Relaxed structures: Sb2SeTe2

Sheets with different numbers of (0001) layers were taken from layered Sb2SeTe2, stacked as in the bulk. Indices refer to the conventional cell of the ordered crystal (R-3m). Each sheet stands free in vacuum, and its atoms and in-plane lattice relaxed.

Sb2SeTe2 (R-3m), relaxed in PBE+D3(BJ) (VASP):
{"group": "R-3m", "cell": {"a": 4.19, "c": 58.38}, "sites": [["Sb", "6c", 0, 0, 0.0451], ["Sb", "6c", 0, 0, 0.447], ["Se", "6c", 0, 0, 0.3534], ["Te", "6c", 0, 0, 0.1439], ["Te", "6c", 0, 0, 0.254]]}

A sheet of Sb2SeTe2 (R-3m), 1 layer, relaxed in PBE+D3(BJ) (VASP):
5
Lattice="4.1579 0 0 -2.0789 3.6008 0 0 0 20.2338" pbc="T T F"
Se 0 2.401 6.471
Sb 0 0 7.945
Te 2.079 1.2 9.967
Sb 0 2.401 11.987
Te 0 0 13.756

A sheet of Sb2SeTe2 (R-3m), 2 layers, relaxed in PBE+D3(BJ) (VASP):
10
Lattice="4.1695 0 0 -2.0848 3.6109 0 0 0 30.1207" pbc="T T F"
Se 0 2.407 6.445
Sb 0 0 7.904
Te 2.085 1.204 9.929
Sb 0 2.407 11.938
Te 0 0 13.717
Te 2.085 1.204 16.404
Sb 0 2.407 18.183
Te 0 0 20.192
Sb 2.085 1.204 22.217
Se 0 2.407 23.676

A sheet of Sb2SeTe2 (R-3m), 3 layers, relaxed in PBE+D3(BJ) (VASP):
15
Lattice="4.1786 0 0 -2.0893 3.6188 0 0 0 39.6952" pbc="T T F"
Se 0 2.413 6.468
Sb 0 0 7.92
Te 2.089 1.206 9.941
Sb 0 2.413 11.942
Te 0 0 13.718
Te 2.089 1.206 16.374
Sb 0 2.413 18.145
Te 0 0 20.155
Sb 2.089 1.206 22.161
Se 0 2.413 23.629
Se 0 0 25.976
Sb 2.089 1.206 27.454
Te 0 2.413 29.455
Sb 0 0 31.472
Te 2.089 1.206 33.227
